Monoclinic Hg2ZnSeTe2 from first principles

The starting structure is that of HgTe (F-43m), with 1/3 of the Hg replaced by Zn and 1/3 of the Te replaced by Se in one ordered arrangement.

We optimised the atoms and lattice with plane-wave r2SCAN in our DFT code, keeping the symmetry. We then ran the hybrid HSE06 (our DFT code) on the result.

Computing times, on virtual CPUs of a shared AMD EPYC server
Method | k-points | One run
r2SCAN (our DFT code) | 6×6×5 | 2.1 min on 1 CPU
r2SCAN+rVV10 (our DFT code) | 6×6×5 | 59 s on 1 CPU
TASK (GPAW) | 6×6×5 | not given
HSE06 (our DFT code) | 4×4×3 | 58 s on 2 CPUs
HSEsol (VASP) | 4×4×3 | not given
One run is the wall time to compute the 6-atom cell from scratch, at fixed geometry with those k-points, plus any analysis of its bands, orbitals and charges, which differs between methods.

Spin-orbit coupling is left out of the properties listed below, though the crystal holds Hg and Te. For the thermal conductivity, force constants were fitted to randomly displaced supercells, with k-meshes of their own, for the phonons' Boltzmann equation with three-phonon, four-phonon and isotope scattering. The crystal is perfect, ordered and at its 0 K volume, and conduction and scattering by electrons are left out. With r2SCAN or PBEsol, half of about 90 measured crystals came within a fifth and nine in ten within a factor of 2, not counting the softest and most anharmonic, for which no value is given. Heat that tunnels between modes is added, by Wigner's formula. Where a gap was too narrow for Born charges, long-range dipole forces are left out, which in tests changed a value by up to about 10%. A random alloy can conduct several times less than an ordered one, and tens of times less if its masses differ widely. A learned potential lacks long-range dipole forces, and is typically 10 to 25% from DFT.

The crystal is monoclinic (Cm). Its primitive cell in POSCAR format:
Hg2ZnSeTe2
1.0
7.3303 -2.2219 -0.0004
7.3303 2.2219 -0.0004
-2.6659 0 5.7027
Zn Se Te Hg
1 1 2 2
Direct
0.3243 0.3243 0.3344
0.1747 0.1747 0.4119
0.4931 0.4931 0.7267
0.8319 0.8319 0.1085
0.0044 0.0044 0.0126
0.6716 0.6716 0.6558

At 0 K, r2SCAN finds no imaginary vibration at the zone centre.

Property | r2SCAN | HSE06
Band gap (eV) | 0.00 | 0.44
Formation energy (eV/atom) | −0.349 | n/a
Volume per atom (Å³) | 30.96 | n/a
Mean lattice thermal conductivity at 300 K (W/(m K)) | 0.935 | n/a

It has no band gap in r2SCAN. PBEsol in our DFT code disagrees on the mean lattice thermal conductivity at 300 K, giving 1.433 W/(m K).